Hf3SnS5Se3 (P3m1)

Hf3SnS5Se3 was derived from Hf3ZrS5Se3 (P3m1; itself made from HfS2 by substitution) by replacing Zr by Sn.

We optimised the atoms and lattice with plane-wave r2SCAN+D3(BJ) in VASP, keeping the symmetry. We then ran G0W0@r2SCAN (VASP) on the result. For comparison we relaxed it with rev-vdW-DF2 (VASP).

Computing times, on virtual CPUs of a shared Intel Xeon server
Method | k-points | One run
r2SCAN+D3(BJ) (VASP) | 11×11×2 | not given
r2SCAN+D3(BJ) (GPAW) | 11×11×2 | 12 min on 8 CPUs
rev-vdW-DF2 (VASP) | 11×11×2 | not given
r2SCAN (VASP) | 11×11×2 | not given
TM (VASP) | 11×11×2 | not given
HSE06+D3(BJ) (VASP) | 6×6×1 | not given
HSE03 (VASP) | 6×6×1 | not given
G0W0@r2SCAN (VASP) | 6×6×1 | not given
evGW0@r2SCAN (VASP) | 4×4×1 | not given
One run is the wall time to compute the 12-atom cell from scratch, at fixed geometry with those k-points, plus any analysis of its bands, orbitals and charges, which differs between methods.

The G0W0@r2SCAN gap is rough, as its basis and k-mesh aren't fully converged. The formation energy's elemental references include the S8 molecule.

The crystal is trigonal (P3m1). Its primitive cell in extended XYZ format, in Å:
12
Lattice="3.6845 0 0 -1.8423 3.1909 0 0 0 24.0716" pbc="T T T"
S 1.842 1.064 10.793
S 1.842 1.064 16.613
S 0 2.127 13.601
S 1.842 1.064 22.429
S 0 2.127 19.421
Se 1.842 1.064 4.463
Se 0 2.127 1.339
Se 0 2.127 7.701
Sn 0 0 6.082
Hf 0 0 23.809
Hf 0 0 12.198
Hf 0 0 18.016

Property | r2SCAN+D3(BJ) | G0W0@r2SCAN | rev-vdW-DF2
Band gap (eV) | 0.82 | 1.42 | 0.33
Formation energy (eV/atom) | −1.478 | n/a | −1.319
Volume per atom (Å³) | 23.58 | n/a | 23.46
Harmonic-mean electron mass (m_e) | 0.529 | n/a | 0.516
Harmonic-mean hole mass (m_e) | 0.59 | n/a | 0.61

In r2SCAN+D3(BJ) the gap is indirect; the valence edge is mainly Se p. The self-consistent evGW0@r2SCAN in the program VASP gives a band gap of 1.41 eV. The machine-learned potential PET-OMAD-S+D3(BJ) disagrees on the volume per atom, giving 21.51 Å³.

At 0 K, the machine-learned potential PET-OMAD-S+D3(BJ) finds no imaginary vibration in a supercell of 48 atoms.